Computed properties of Cu2GaScO4 (P-3m1)

This crystal was derived from Cu2GaAlO4 (P-3m1; itself made from CuGaO2 by substitution) by replacing Al by Sc.

How was it computed?
VASP relaxed the cell in PBEsol, with PBE PAW potentials (O, Sc_sv, Cu, Ga_d), a 520 eV cutoff, Gaussian smearing of 0.02 eV. That geometry also served for the hybrid HSE06+D3(BJ)-ATM (our DFT code). A copy was also relaxed with the machine-learned potential SevenNet-0+D3(BJ).

Where are the atoms?
The crystal is trigonal (P-3m1). Its primitive cell in extended XYZ format, in Å:
8
Lattice="3.0923 0 0 -1.5462 2.678 0 0 0 11.3907" pbc="T T T"
O 0 1.785 4.725
O 1.546 0.893 10.326
O 0 1.785 1.065
O 1.546 0.893 6.666
Sc 0 0 0
Cu 1.546 0.893 8.505
Cu 0 1.785 2.885
Ga 0 0 5.695

Sc has 6 O at 2.08 Å; Ga has 6 O at 2.03 Å.

What is known of its stability?
At 0 K, PBEsol finds no imaginary vibration at the zone centre.

What does the calculation predict?
Property | Method and value
Band gap (eV) | PBEsol gives 1.05, HSE06+D3(BJ)-ATM gives 2.48
Formation energy (eV/atom) | PBEsol gives −1.896, SevenNet-0+D3(BJ) gives −1.870
Volume per atom (Å³) | PBEsol gives 11.79, SevenNet-0+D3(BJ) gives 11.92
Mean static permittivity | PBEsol gives 12.0
Bulk modulus (GPa) | PBEsol gives 154, SevenNet-0+D3(BJ) gives 138
Harmonic-mean electron mass (m_e) | PBEsol gives 0.470

In PBEsol the gap is indirect; the valence edge is mainly Cu d; the conduction edge is mainly Cu d, Ga s and O s.

Computing times, on virtual CPUs of a shared Intel Xeon (Granite Rapids) server
Method | k-points | One run
PBEsol (VASP) | 10×10×2 | not given
r2SCAN (our DFT code) | 10×10×2 | 20 s on 1 CPU
HSE06+D3(BJ)-ATM (our DFT code) | 6×6×1 | 2.2 min on 1 CPU
SevenNet-0+D3(BJ) | n/a | under 1 s on 1 CPU
One run is the wall time to compute the 8-atom cell from scratch, at fixed geometry with those k-points, plus any analysis of its bands, orbitals and charges, which differs between methods.